Tetragonal Hg5Sn3 from first principles

This crystal was built from In5Sn3 (P4/mmm) by replacing In by Cd, then replacing Cd by Hg.

We optimised the atoms and lattice with plane-wave r2SCAN in our DFT code, keeping the symmetry. For comparison we relaxed it with PBEsol (our DFT code) and the machine-learned potential PET-OMat-S.

Computing times, on virtual CPUs of a shared AMD EPYC server
Method | k-points | One run
r2SCAN (our DFT code) | 12×12×2 | 1.9 min on 1 CPU
PBEsol (our DFT code) | 12×12×2 | 45 s on 1 CPU
MS2 (VASP) | 12×12×2 | not given
r2SCAN-L (VASP) | 12×12×2 | not given
PET-OMat-S | n/a | under 1 s on 1 CPU
One run is the wall time to compute the 8-atom cell from scratch, at fixed geometry with those k-points, plus any analysis of its bands, orbitals and charges, which differs between methods.

A machine-learned potential finds that this structure, once disturbed, distorts and gains at least 10 meV per atom. The density of states is a broadened average over interpolated bands, and can be 20% or more from the value at the Fermi level itself.

The crystal is tetragonal, P4/mmm (No. 123), with a = 3.373 Å, c = 17.863 Å. Its sites are Hg 1a (0, 0, 0), 2g (0, 0, 0.2539), 2h (1/2, 1/2, 0.3733); Sn 1b (0, 0, 1/2), 2h (1/2, 1/2, 0.1234).

At 0 K, r2SCAN finds a vibration that is very soft or unstable. In r2SCAN it is unstable against its elements.

Property | r2SCAN | PBEsol | PET-OMat-S
Formation energy (eV/atom) | 0.159 | 0.016 | 0.066
Volume per atom (Å³) | 25.40 | 24.09 | 26.29
Density of states at E_F (states/eV per atom) | 0.40 | 0.40 | n/a
Highest phonon at Γ (cm⁻¹) | n/a | 94 | 86

It has no band gap in r2SCAN. With 16×16×3 k-points in place of 12×12×2, r2SCAN gives a density of states at E_F of 0.45 states/eV per atom. The hybrid HSEsol in our DFT code has no result, as it relaxes the crystal to another structure.